Relaxed structures: PbPd6Bi

The Pb and Bi atoms of PbPd6Bi were arranged in different patterns on the sites that they share. All patterns used one cell of 24 atoms with 6 of these sites, and the atoms and the lattice relaxed.

PbPd6Bi (Cmmm), P4/mmm order, relaxed in r2SCAN:
{"group": "Cmmm", "cell": {"a": 5.782, "b": 5.783, "c": 8.156}, "sites": [["Bi", "2d", 0, 0, 0.5], ["Pb", "2a", 0, 0, 0], ["Pd", "2b", 0, 0.5, 0], ["Pd", "2c", 0, 0.5, 0.5], ["Pd", "8m", 0.25, 0.25, 0.2484]]}

PbPd6Bi (Cmmm), P4/mmm order, relaxed in PBEsol:
{"group": "Cmmm", "cell": {"a": 5.732, "b": 5.734, "c": 8.087}, "sites": [["Bi", "2d", 0, 0, 0.5], ["Pb", "2a", 0, 0, 0], ["Pd", "2b", 0, 0.5, 0], ["Pd", "2c", 0, 0.5, 0.5], ["Pd", "8m", 0.25, 0.25, 0.2485]]}

PbPd6Bi (Cmmm), Cmmm order, relaxed in PBEsol:
{"group": "Cmmm", "cell": {"a": 5.732, "b": 17.183, "c": 8.098}, "sites": [["Bi", "2a", 0, 0, 0], ["Bi", "4j", 0, 0.3328, 0.5], ["Pb", "2d", 0, 0, 0.5], ["Pb", "4i", 0, 0.334, 0], ["Pd", "2b", 0, 0.5, 0], ["Pd", "2c", 0, 0.5, 0.5], ["Pd", "4i", 0, 0.167, 0], ["Pd", "4j", 0, 0.1664, 0.5], ["Pd", "8m", 0.25, 0.25, 0.2481], ["Pd", "16r", 0.25, 0.4167, 0.2502]]}

PbPd6Bi (Amm2), relaxed in PBEsol:
{"group": "Amm2", "cell": {"a": 8.096, "b": 5.734, "c": 17.179}, "sites": [["Bi", "2a", 0, 0, 0.334], ["Bi", "2b", 0.5, 0, 0.3334], ["Bi", "2b", 0.5, 0, 0.666], ["Pb", "2a", 0, 0, 0.0001], ["Pb", "2a", 0, 0, 0.666], ["Pb", "2b", 0.5, 0, 0.0006], ["Pd", "2a", 0, 0, 0.1665], ["Pd", "2a", 0, 0, 0.5002], ["Pd", "2a", 0, 0, 0.8334], ["Pd", "2b", 0.5, 0, 0.1664], ["Pd", "2b", 0.5, 0, 0.5], ["Pd", "2b", 0.5, 0, 0.8336], ["Pd", "8f", 0.2491, 0.249, 0.7497], ["Pd", "8f", 0.2492, 0.2493, 0.0831], ["Pd", "8f", 0.2503, 0.2484, 0.9173]]}
